Relaxed structures: OsO2

In OsO2, one Os atom in 8 was replaced by V, Ta or Bi. All runs used one cell of 24 atoms, in which the atoms and the lattice relaxed.

OsO2 (P42/mnm), relaxed in SCAN (VASP):
{"group": "P4_2/mnm", "cell": {"a": 4.464, "c": 3.206}, "sites": [["O", "4g", 0.1921, 0.1921, 0.5], ["Os", "2a", 0, 0, 0]]}

V substituting for Os in OsO2 (P42/mnm), 1 in 8, relaxed in PBEsol (VASP):
{"group": "Fmmm", "cell": {"a": 6.289, "b": 12.681, "c": 12.704}, "sites": [["O", "8h", 0, 0.1522, 0], ["O", "8h", 0, 0.1533, 0.5], ["O", "16j", 0.25, 0.25, 0.1535], ["O", "16m", 0, 0.0962, 0.2517], ["O", "16n", 0.2406, 0, 0.096], ["Os", "4b", 0, 0, 0.5], ["Os", "8c", 0, 0.25, 0.25], ["Os", "8d", 0.25, 0, 0.25], ["Os", "8e", 0.25, 0.25, 0], ["V", "4a", 0, 0, 0]]}

Ta substituting for Os in OsO2 (P42/mnm), 1 in 8, relaxed in PBEsol (VASP):
{"group": "Fmm2", "cell": {"a": 12.722, "b": 12.918, "c": 6.301}, "sites": [["O", "8c", 0, 0.0916, 0.7546], ["O", "8c", 0, 0.1081, 0.2553], ["O", "8d", 0.1529, 0, 0.9903], ["O", "8d", 0.1543, 0, 0.4972], ["O", "16e", 0.0961, 0.2499, 0.5058], ["O", "16e", 0.2499, 0.153, 0.2503], ["Os", "4a", 0, 0, 0.4998], ["Os", "8b", 0.25, 0.25, 0.0009], ["Os", "8c", 0, 0.2408, 0.7568], ["Os", "8d", 0.2486, 0, 0.2462], ["Ta", "4a", 0, 0, 0.0418]]}

Bi substituting for Os in OsO2 (P42/mnm), 1 in 8, relaxed in PBEsol (VASP):
{"group": "Fmmm", "cell": {"a": 6.485, "b": 12.83, "c": 12.895}, "sites": [["Bi", "4a", 0, 0, 0], ["O", "8i", 0, 0, 0.1675], ["O", "8i", 0, 0, 0.346], ["O", "16k", 0.25, 0.155, 0.25], ["O", "16m", 0, 0.2417, 0.0956], ["O", "16o", 0.2191, 0.1024, 0.5], ["Os", "4b", 0, 0, 0.5], ["Os", "8c", 0, 0.25, 0.25], ["Os", "8d", 0.25, 0, 0.25], ["Os", "8e", 0.25, 0.25, 0]]}

Bi substituting for Os in OsO2 (P42/mnm), 1 in 8, relaxed in SCAN (VASP):
{"group": "Fmmm", "cell": {"a": 6.505, "b": 12.81, "c": 12.889}, "sites": [["Bi", "4a", 0, 0, 0], ["O", "8i", 0, 0, 0.1677], ["O", "8i", 0, 0, 0.3467], ["O", "16k", 0.25, 0.1545, 0.25], ["O", "16m", 0, 0.2416, 0.0962], ["O", "16o", 0.2194, 0.1028, 0.5], ["Os", "4b", 0, 0, 0.5], ["Os", "8c", 0, 0.25, 0.25], ["Os", "8d", 0.25, 0, 0.25], ["Os", "8e", 0.25, 0.25, 0]]}
